Orthorhombic RuCo2TiSi8 from first principles

RuCo2TiSi8 was derived from RuCo2NiSi8 (Pmmm; itself made from CoSi2 by substitution) by replacing Ni by Ti.

Method
The geometry is from r2SCAN (VASP, 450 eV cutoff) under symmetry constraints. Values from PBEsol (VASP) follow a separate relaxation.

Computing times, on virtual CPUs of a shared Intel Xeon server
Method | k-points | One run
r2SCAN (VASP) | 9×6×5 | not given
r2SCAN (GPAW) | 9×6×5 | 3.1 min on 8 CPUs
PBEsol (VASP) | 9×6×5 | not given
One run is the wall time to compute the 12-atom cell from scratch, at fixed geometry with those k-points, plus any analysis of its bands, orbitals and charges, which differs between methods.

The cell's proportions changed by 38% as it relaxed. The properties listed below are for a state with no moment on Co. The density of states is a broadened average over interpolated bands, and can be 20% or more from the value at the Fermi level itself.

Properties
Property | Method and value
Formation energy (eV/atom) | r2SCAN gives −0.343, PBEsol gives −0.464
Volume per atom (Å³) | r2SCAN gives 13.78, PBEsol gives 13.65
Density of states within 0.4 eV of E_F (states/eV per atom) | r2SCAN gives 0.34, PBEsol gives 0.33

It has no band gap in r2SCAN. The machine-learned potential SevenNet-0 has no result, as it relaxes the parent to another structure.

Structure
data_RuCo2TiSi8
_symmetry_space_group_name_H-M 'Pmmm'
_symmetry_Int_Tables_number 47
_cell_length_a 3.797
_cell_length_b 6.571
_cell_length_c 6.626
_cell_angle_alpha 90
_cell_angle_beta 90
_cell_angle_gamma 90
loop_
_atom_site_label
_atom_site_fract_x
_atom_site_fract_y
_atom_site_fract_z
Si1 0.5 0.2047 0.2586
Si2 0 0.274 0.5
Si3 0 0.2083 0
Co1 0 0 0.2851
Ti1 0.5 0.5 0
Ru1 0.5 0.5 0.5